Computed properties of TiWZr2N2 (P4mm)

This crystal was derived from TiWMo2N2 (P4mm; itself made from TaMoN by substitution) by replacing Mo by Zr.

Structure relaxed by r2SCAN in our DFT code. Also run on that structure: PBE+D3(BJ)-ATM+SOC (our DFT code). Relaxed separately: PBEsol (VASP) and the machine-learned potential PET-OMAD-S.

Computing times, on virtual CPUs of a shared Intel Xeon (Granite Rapids) server
Method | k-points | One run
r2SCAN (our DFT code) | 12×12×5 | 1.9 min on 1 CPU
r2SCAN (VASP) | 12×12×5 | not given
PBEsol (VASP) | 12×12×5 | not given
PBE+D3(BJ)-ATM+SOC (our DFT code) | 12×12×5 | 7.5 min on 2 CPUs
r2SCAN+SOC (our DFT code) | 12×12×5 | 7.9 min on 1 CPU
PET-OMAD-S | n/a | under 1 s on 1 CPU
One run is the wall time to compute the 6-atom cell from scratch, at fixed geometry with those k-points, plus any analysis of its bands, orbitals and charges, which differs between methods.

A machine-learned potential finds that this structure, once disturbed, distorts and gains at least 14 meV per atom. The density of states is a broadened average over interpolated bands, and can be 20% or more from the value at the Fermi level itself.

Method | Formation energy (eV/atom) | Volume per atom (Å³) | Bulk modulus (GPa) | Density of states at E_F (states/eV per atom)
r2SCAN | −0.757 | 14.05 | n/a | 0.71
PBEsol | −0.830 | 13.75 | n/a | 0.80
PBE+D3(BJ)-ATM+SOC | n/a | n/a | n/a | 0.79
PET-OMAD-S | −0.845 | 13.88 | 164 | n/a

It has no band gap in r2SCAN, and the states at the Fermi level are mainly Zr d and W d.

At 0 K, PET-OMAD-S finds it unstable, with imaginary vibration in a supercell of 24 atoms (down to 182i cm⁻¹).

The crystal is tetragonal (P4mm). Its primitive cell in fractional coordinates:
a, b, c = 3.044, 3.044, 9.102 Å; α, β, γ = 90°, 90°, 90°
N 0 0 0.3778
N 0.5 0.5 0.6276
Ti 0 0 0.6028
Zr 0.5 0.5 0.8718
Zr 0 0 0.1317
W 0.5 0.5 0.3883